Crystal record: CdZn7Se8 (P3m1)

CdZn7Se8 was built from CdZn7O8 (P3m1; itself made from ZnO by substitution) by replacing O by Se.

We optimised the atoms and lattice with plane-wave HSE06 in VASP, keeping the symmetry. For comparison we relaxed it with r2SCAN (VASP) and the machine-learned potential MACE-MPA-0.

Computing times, on virtual CPUs of a shared Intel Xeon server
Method | k-points | One run
HSE06 (VASP) | 4×4×1 | 11 min on 16 CPUs
r2SCAN (VASP) | 7×7×1 | 4.2 min on 6 CPUs
r2SCAN-L (VASP) | 7×7×1 | 8.5 min on 2 CPUs
MACE-MPA-0 | n/a | under 1 s on 1 CPU
One run is the wall time to compute the 16-atom cell from scratch, at fixed geometry with those k-points, plus any analysis of its bands, orbitals and charges, which differs between methods. Semilocal runs correct the energies, forces and stresses of HSE06 (VASP) for a coarse k-mesh, and a single run's time leaves them out.

The HSE06 k-mesh is coarse, which can put its gap about 0.05 eV off.

The crystal is trigonal (P3m1). Its primitive cell in extended XYZ format, in Å:
16
Lattice="0 -3.5151 2.0294 0 3.5151 2.0294 -26.7426 0 0" pbc="T T T"
Se -5.777 -1.172 2.029
Se -2.493 1.172 2.029
Se -12.329 -1.172 2.029
Se -9.061 1.172 2.029
Se -19.377 -1.172 2.029
Se -16.089 1.172 2.029
Se -25.951 -1.172 2.029
Se -22.664 1.172 2.029
Zn -3.306 -1.172 2.029
Zn -0.022 1.172 2.029
Zn -9.865 -1.172 2.029
Zn -6.59 1.172 2.029
Zn -16.904 -1.172 2.029
Zn -23.478 -1.172 2.029
Zn -20.191 1.172 2.029
Cd -13.441 1.172 2.029

At 0 K, MACE-MPA-0 finds no imaginary vibration in a supercell of 64 atoms.

Band gap (eV): HSE06 gives 1.98, r2SCAN gives 1.46
Formation energy (eV/atom): HSE06 gives −0.841, r2SCAN gives −0.819, MACE-MPA-0 gives −0.705
Volume per atom (Å³): HSE06 gives 23.85, r2SCAN gives 23.50, MACE-MPA-0 gives 24.52
Bulk modulus (GPa): MACE-MPA-0 gives 56

In HSE06 the gap is direct; the valence edge is mainly Se p; the conduction edge is mainly Zn s and Se s. Local-orbital BLYP in the program SIESTA disagrees on the band gap, giving 0.66 eV. PBEsol in the program VASP disagrees on the band gap, giving 0.86 eV.